Relaxed structures: LaRu2In2B

In LaRu2In2B, one B atom in 4 was replaced by C, P or Ga. All runs used one cell of 24 atoms, in which the atoms and the lattice relaxed.

LaRu2In2B (P4/mmm), relaxed in r2SCAN+SOC:
{"group": "P4/mmm", "cell": {"a": 4.306, "c": 6.056}, "sites": [["B", "1b", 0, 0, 0.5], ["In", "2h", 0.5, 0.5, 0.234], ["La", "1a", 0, 0, 0], ["Ru", "2e", 0, 0.5, 0.5]]}

C substituting for B in LaRu2In2B (P4/mmm), 1 in 4, relaxed in r2SCAN:
{"group": "I4/mmm", "cell": {"a": 8.568, "c": 12.193}, "sites": [["B", "2a", 0, 0, 0], ["B", "4c", 0, 0.5, 0], ["C", "2b", 0, 0, 0.5], ["In", "16m", 0.2469, 0.2469, 0.1336], ["La", "4d", 0, 0.5, 0.25], ["La", "4e", 0, 0, 0.2596], ["Ru", "8i", 0, 0.2528, 0], ["Ru", "8j", 0, 0.2416, 0.5]]}

C substituting for B in LaRu2In2B (P4/mmm), 1 in 4, relaxed in PBEsol:
{"group": "I4/mmm", "cell": {"a": 8.499, "c": 12.082}, "sites": [["B", "2a", 0, 0, 0], ["B", "4c", 0, 0.5, 0], ["C", "2b", 0, 0, 0.5], ["In", "16m", 0.2468, 0.2468, 0.1347], ["La", "4d", 0, 0.5, 0.25], ["La", "4e", 0, 0, 0.26], ["Ru", "8i", 0, 0.2525, 0], ["Ru", "8j", 0, 0.2418, 0.5]]}

C substituting for B in LaRu2In2B (P4/mmm), 1 in 4, relaxed in r2SCAN+SOC:
{"group": "I4/mmm", "cell": {"a": 8.567, "c": 12.19}, "sites": [["B", "2a", 0, 0, 0], ["B", "4c", 0, 0.5, 0], ["C", "2b", 0, 0, 0.5], ["In", "16m", 0.2469, 0.2469, 0.1337], ["La", "4d", 0, 0.5, 0.25], ["La", "4e", 0, 0, 0.2597], ["Ru", "8i", 0, 0.2527, 0], ["Ru", "8j", 0, 0.2417, 0.5]]}

P substituting for B in LaRu2In2B (P4/mmm), 1 in 4, relaxed in r2SCAN:
{"group": "I4/mmm", "cell": {"a": 8.676, "c": 12.219}, "sites": [["B", "2b", 0, 0, 0.5], ["B", "4c", 0, 0.5, 0], ["In", "16m", 0.2489, 0.2489, 0.3665], ["La", "4d", 0, 0.5, 0.25], ["La", "4e", 0, 0, 0.2596], ["P", "2a", 0, 0, 0], ["Ru", "8i", 0, 0.2592, 0], ["Ru", "8j", 0, 0.249, 0.5]]}

P substituting for B in LaRu2In2B (P4/mmm), 1 in 4, relaxed in PBEsol:
{"group": "I4/mmm", "cell": {"a": 8.613, "c": 12.093}, "sites": [["B", "2b", 0, 0, 0.5], ["B", "4c", 0, 0.5, 0], ["In", "16m", 0.2492, 0.2492, 0.3654], ["La", "4d", 0, 0.5, 0.25], ["La", "4e", 0, 0, 0.2597], ["P", "2a", 0, 0, 0], ["Ru", "8i", 0, 0.2596, 0], ["Ru", "8j", 0, 0.249, 0.5]]}

P substituting for B in LaRu2In2B (P4/mmm), 1 in 4, relaxed in r2SCAN+SOC:
{"group": "I4/mmm", "cell": {"a": 8.675, "c": 12.215}, "sites": [["B", "2b", 0, 0, 0.5], ["B", "4c", 0, 0.5, 0], ["In", "16m", 0.2489, 0.2489, 0.3664], ["La", "4d", 0, 0.5, 0.25], ["La", "4e", 0, 0, 0.2596], ["P", "2a", 0, 0, 0], ["Ru", "8i", 0, 0.2592, 0], ["Ru", "8j", 0, 0.249, 0.5]]}

Ga substituting for B in LaRu2In2B (P4/mmm), 1 in 4, relaxed in r2SCAN:
{"group": "I4/mmm", "cell": {"a": 8.794, "c": 12.081}, "sites": [["B", "2b", 0, 0, 0.5], ["B", "4c", 0, 0.5, 0], ["Ga", "2a", 0, 0, 0], ["In", "16m", 0.2461, 0.2461, 0.1319], ["La", "4d", 0, 0.5, 0.25], ["La", "4e", 0, 0, 0.2728], ["Ru", "8i", 0, 0.2749, 0], ["Ru", "8j", 0, 0.2437, 0.5]]}

Ga substituting for B in LaRu2In2B (P4/mmm), 1 in 4, relaxed in PBEsol:
{"group": "I4/mmm", "cell": {"a": 8.727, "c": 11.967}, "sites": [["B", "2b", 0, 0, 0.5], ["B", "4c", 0, 0.5, 0], ["Ga", "2a", 0, 0, 0], ["In", "16m", 0.2461, 0.2461, 0.133], ["La", "4d", 0, 0.5, 0.25], ["La", "4e", 0, 0, 0.2728], ["Ru", "8i", 0, 0.2744, 0], ["Ru", "8j", 0, 0.2442, 0.5]]}

Ga substituting for B in LaRu2In2B (P4/mmm), 1 in 4, relaxed in r2SCAN+SOC:
{"group": "I4/mmm", "cell": {"a": 8.794, "c": 12.075}, "sites": [["B", "2b", 0, 0, 0.5], ["B", "4c", 0, 0.5, 0], ["Ga", "2a", 0, 0, 0], ["In", "16m", 0.2461, 0.2461, 0.132], ["La", "4d", 0, 0.5, 0.25], ["La", "4e", 0, 0, 0.2729], ["Ru", "8i", 0, 0.2749, 0], ["Ru", "8j", 0, 0.2437, 0.5]]}
